Relaxed structures: HfZrC2

The amount of O in HfZrC2 was varied, by putting it in place of one C atom (next to 2 Hf and 4 Zr) in cells of 32, 16 and 8 atoms. In each cell the atoms and the lattice relaxed.

O substituting for C (next to 2 Hf and 4 Zr) in HfZrC2 (P4/mmm), 6.25% O, relaxed in r2SCAN (VASP):
{"group": "I4/mmm", "cell": {"a": 9.332, "c": 9.337}, "sites": [["C", "2b", 0, 0, 0.5], ["C", "4c", 0, 0.5, 0], ["C", "8h", 0.2489, 0.2489, 0], ["C", "16n", 0, 0.2487, 0.2489], ["Hf", "4d", 0, 0.5, 0.25], ["Hf", "4e", 0, 0, 0.2559], ["Hf", "8f", 0.25, 0.25, 0.25], ["O", "2a", 0, 0, 0], ["Zr", "8i", 0, 0.2544, 0], ["Zr", "8j", 0, 0.2502, 0.5]]}

O substituting for C (next to 2 Hf and 4 Zr) in HfZrC2 (P4/mmm), 6.25% O, relaxed in PBE (VASP):
{"group": "I4/mmm", "cell": {"a": 9.346, "c": 9.349}, "sites": [["C", "2b", 0, 0, 0.5], ["C", "4c", 0, 0.5, 0], ["C", "8h", 0.249, 0.249, 0], ["C", "16n", 0, 0.2488, 0.2489], ["Hf", "4d", 0, 0.5, 0.25], ["Hf", "4e", 0, 0, 0.2556], ["Hf", "8f", 0.25, 0.25, 0.25], ["O", "2a", 0, 0, 0], ["Zr", "8i", 0, 0.2545, 0], ["Zr", "8j", 0, 0.2501, 0.5]]}

O substituting for C (next to 2 Hf and 4 Zr) in HfZrC2 (P4/mmm), 12.5% O, relaxed in r2SCAN (VASP):
{"group": "I4/mmm", "cell": {"a": 6.584, "c": 9.326}, "sites": [["C", "2a", 0, 0, 0], ["C", "4c", 0, 0.5, 0], ["C", "8f", 0.25, 0.25, 0.25], ["Hf", "4d", 0, 0.5, 0.25], ["Hf", "4e", 0, 0, 0.2449], ["O", "2b", 0, 0, 0.5], ["Zr", "8h", 0.2468, 0.2468, 0]]}

O substituting for C (next to 2 Hf and 4 Zr) in HfZrC2 (P4/mmm), 12.5% O, relaxed in PBE (VASP):
{"group": "I4/mmm", "cell": {"a": 6.597, "c": 9.339}, "sites": [["C", "2a", 0, 0, 0], ["C", "4c", 0, 0.5, 0], ["C", "8f", 0.25, 0.25, 0.25], ["Hf", "4d", 0, 0.5, 0.25], ["Hf", "4e", 0, 0, 0.2452], ["O", "2b", 0, 0, 0.5], ["Zr", "8h", 0.2466, 0.2466, 0]]}

O substituting for C (next to 2 Hf and 4 Zr) in HfZrC2 (P4/mmm), 25% O, relaxed in r2SCAN (VASP):
8
Lattice="-3.2736 3.2736 0 -3.2736 -3.2736 0 3.2736 0 4.6709" pbc="T T T"
C -1.637 -1.637 0
C -1.637 1.637 0
Hf -3.274 0 0.093
Zr -1.637 -1.637 2.335
C -3.274 0 2.335
O 0 0 2.335
Zr -1.637 1.637 2.335
Hf -3.274 0 4.577

O substituting for C (next to 2 Hf and 4 Zr) in HfZrC2 (P4/mmm), 25% O, relaxed in PBE (VASP):
8
Lattice="-3.2817 3.2817 0 -3.2817 -3.2817 0 3.2817 0 4.6817" pbc="T T T"
C -1.641 -1.641 0
C -1.641 1.641 0
Hf -3.282 0 0.092
Zr -1.641 -1.641 2.341
C -3.282 0 2.341
O 0 0 2.341
Zr -1.641 1.641 2.341
Hf -3.282 0 4.59
